Relaxed structures: Ga5Al2P2As5

One point defect at a time was put into Ga5Al2P2As5: Ga vacancy (site 5 of 5); As vacancy (site 4 of 5). The perfect cell has 42 atoms. Its lattice was held, and the atoms relaxed.

Ga5Al2P2As5 (Cm), relaxed in PBE (VASP):
{"group": "Cm", "cell": {"a": 6.95, "b": 4.012, "c": 23.052, "beta": 95.77}, "sites": [["Al", "2a", 0.0001, 0, 0], ["Al", "2a", 0.4273, 0, 0.2818], ["As", "2a", 0.036, 0, 0.108], ["As", "2a", 0.1789, 0, 0.5355], ["As", "2a", 0.3212, 0, 0.9635], ["As", "2a", 0.3933, 0.5, 0.6808], ["As", "2a", 0.4629, 0, 0.39], ["Ga", "2a", 0.0724, 0.5, 0.718], ["Ga", "2a", 0.142, 0, 0.4273], ["Ga", "2a", 0.2152, 0.5, 0.1456], ["Ga", "2a", 0.2851, 0, 0.8549], ["Ga", "2a", 0.358, 0.5, 0.5725], ["P", "2a", 0.1075, 0.5, 0.8221], ["P", "2a", 0.2501, 0.5, 0.25]]}

A neutral Ga vacancy (site 5 of 5) in Ga5Al2P2As5 (Cm), 42-atom cell, spin-polarized, relaxed in PBE (VASP):
41
Lattice="6.0187 -3.4749 0 6.0187 3.4749 0 -2.0062 1.1583 22.9349" pbc="T T T"
Al 4.072 0.035 0.097
Al 7.965 0.035 0.098
Al 6.018 3.406 0.097
As 4.012 -2.316 0.827
As 2.006 1.159 0.827
As 6.018 1.159 1.109
Ga 4.01 -2.316 3.323
Ga 2.004 1.16 3.323
P 6.016 -1.172 3.996
P 2.017 -1.149 3.996
P 3.998 2.325 3.996
Ga 6.021 -1.151 6.347
Ga 4.023 2.31 6.348
Ga 8.02 2.311 6.347
As 4.02 0.002 7.265
As 8.021 0.002 7.263
As 6.021 3.467 7.265
Ga -0.002 0.004 9.755
Ga 4.008 0 9.755
Ga 8.027 -0.001 9.755
As 4.011 -2.316 10.63
As 2.005 1.159 10.63
As 6.018 1.159 10.624
Ga 2.009 1.158 13.127
Ga 6.02 1.157 13.122
Ga 10.033 1.156 13.127
As 2.008 -1.16 13.991
As 6.021 -1.159 13.991
As 4.015 2.315 13.997
Al 2.006 -1.158 16.494
Al 6.018 -1.158 16.494
Al 4.012 2.317 16.501
P 0.003 0.002 17.23
P 4.012 -0.003 17.23
P 8.021 0.002 17.23
Ga 0.001 0.001 19.649
Ga 4.012 -0.001 19.649
Ga 8.024 0 19.649
As 10.031 1.146 20.515
As 2.017 1.165 20.515
As 6.007 1.165 20.514

A neutral As vacancy (site 4 of 5) in Ga5Al2P2As5 (Cm), 42-atom cell, spin-polarized, relaxed in PBE (VASP):
41
Lattice="6.0187 -3.4749 0 6.0187 3.4749 0 -2.0062 1.1583 22.9349" pbc="T T T"
Al 0.004 -0.002 0.044
Al 4.015 -0.001 0.022
Al 8.027 -0.002 0.022
As 4.007 -2.314 0.864
As 6.021 1.147 0.87
As 2.017 1.162 0.87
Ga 4.011 -2.316 3.38
Ga 2.003 1.155 3.389
Ga 6.02 1.163 3.389
P 6.015 -1.187 4.145
P 4.035 2.334 4.145
P 1.984 -1.145 4.155
Ga 5.979 -1.494 6.569
Ga 1.7 -0.982 6.585
Ga 4.283 2.519 6.569
As 4.006 0.025 7.223
As 8 -0.007 7.223
Ga 4.015 0.002 9.666
Ga 8.024 -0.003 9.666
Ga 0.005 -0.003 9.91
As 3.987 -2.302 10.579
As 6.021 1.124 10.587
As 2.037 1.173 10.587
Ga 4.025 -2.324 13.087
Ga 2.001 1.151 13.093
Ga 6.023 1.166 13.093
As 2.015 -1.163 13.953
As 6.022 -1.157 13.953
As 4.013 2.313 13.953
Al 2.013 -1.162 16.454
Al 6.023 -1.158 16.455
Al 4.015 2.313 16.455
P 0.004 -0.003 17.181
P 4.016 -0.003 17.188
P 8.03 -0.002 17.188
Ga 0.004 -0.002 19.597
Ga 4.018 -0.006 19.601
Ga 8.032 -0.002 19.601
As 4.019 -2.32 20.475
As 2.011 1.155 20.461
As 6.024 1.156 20.461
